Relaxed structures: La2TiO5

Biaxial strain was applied to La2TiO5 in the (001) plane. Positive strain is tensile. The atoms and the rest of the lattice relaxed, so that the only stress is the imposed one.

La2TiO5 (Pnma), relaxed in PBEsol (Quantum ESPRESSO):
{"group": "Pnma", "cell": {"a": 10.962, "b": 3.902, "c": 11.356}, "sites": [["La", "4c", 0.0961, 0.75, 0.2164], ["La", "4c", 0.1362, 0.75, 0.5609], ["O", "4c", 0.0088, 0.25, 0.6014], ["O", "4c", 0.038, 0.75, 0.8288], ["O", "4c", 0.2186, 0.25, 0.2287], ["O", "4c", 0.2262, 0.75, 0.0347], ["O", "4c", 0.2401, 0.25, 0.8759], ["Ti", "4c", 0.1939, 0.75, 0.8721]]}

La2TiO5 (Pnma), -2% biaxial strain in the (001) plane, relaxed in PBEsol (Quantum ESPRESSO):
{"group": "Pnma", "cell": {"a": 10.743, "b": 3.824, "c": 11.657}, "sites": [["La", "4c", 0.1014, 0.75, 0.2193], ["La", "4c", 0.1384, 0.75, 0.558], ["O", "4c", 0.0079, 0.25, 0.6026], ["O", "4c", 0.0259, 0.75, 0.8394], ["O", "4c", 0.2209, 0.75, 0.0347], ["O", "4c", 0.2314, 0.25, 0.231], ["O", "4c", 0.2357, 0.25, 0.8785], ["Ti", "4c", 0.1858, 0.75, 0.8756]]}

La2TiO5 (Pnma), -1% biaxial strain in the (001) plane, relaxed in PBEsol (Quantum ESPRESSO):
{"group": "Pnma", "cell": {"a": 10.852, "b": 3.863, "c": 11.508}, "sites": [["La", "4c", 0.0987, 0.75, 0.2177], ["La", "4c", 0.1373, 0.75, 0.5593], ["O", "4c", 0.0084, 0.25, 0.602], ["O", "4c", 0.032, 0.75, 0.8342], ["O", "4c", 0.2236, 0.75, 0.0346], ["O", "4c", 0.225, 0.25, 0.2298], ["O", "4c", 0.2379, 0.25, 0.8771], ["Ti", "4c", 0.1899, 0.75, 0.8738]]}

La2TiO5 (Pnma), +1% biaxial strain in the (001) plane, relaxed in PBEsol (Quantum ESPRESSO):
{"group": "Pnma", "cell": {"a": 11.072, "b": 3.941, "c": 11.21}, "sites": [["La", "4c", 0.0939, 0.75, 0.2154], ["La", "4c", 0.1352, 0.75, 0.5624], ["O", "4c", 0.009, 0.25, 0.6008], ["O", "4c", 0.0436, 0.75, 0.8242], ["O", "4c", 0.2129, 0.25, 0.2279], ["O", "4c", 0.2288, 0.75, 0.035], ["O", "4c", 0.2422, 0.25, 0.8747], ["Ti", "4c", 0.1976, 0.75, 0.8708]]}

La2TiO5 (Pnma), +2% biaxial strain in the (001) plane, relaxed in PBEsol (Quantum ESPRESSO):
{"group": "Pnma", "cell": {"a": 11.181, "b": 3.98, "c": 11.076}, "sites": [["La", "4c", 0.0925, 0.75, 0.2147], ["La", "4c", 0.1341, 0.75, 0.5638], ["O", "4c", 0.0089, 0.25, 0.6004], ["O", "4c", 0.0485, 0.75, 0.8206], ["O", "4c", 0.208, 0.25, 0.2273], ["O", "4c", 0.2316, 0.75, 0.0355], ["O", "4c", 0.2441, 0.25, 0.8738], ["Ti", "4c", 0.2008, 0.75, 0.8699]]}

La2TiO5 (Pnma), +2% biaxial strain in the (001) plane, other dimensions held, relaxed in PBEsol (Quantum ESPRESSO):
{"group": "Pnma", "cell": {"a": 11.181, "b": 3.98, "c": 11.356}, "sites": [["La", "4c", 0.095, 0.75, 0.2177], ["La", "4c", 0.1359, 0.75, 0.5604], ["O", "4c", 0.0085, 0.25, 0.6005], ["O", "4c", 0.0451, 0.75, 0.8237], ["O", "4c", 0.2128, 0.25, 0.2283], ["O", "4c", 0.2295, 0.75, 0.0326], ["O", "4c", 0.2436, 0.25, 0.874], ["Ti", "4c", 0.1978, 0.75, 0.8699]]}
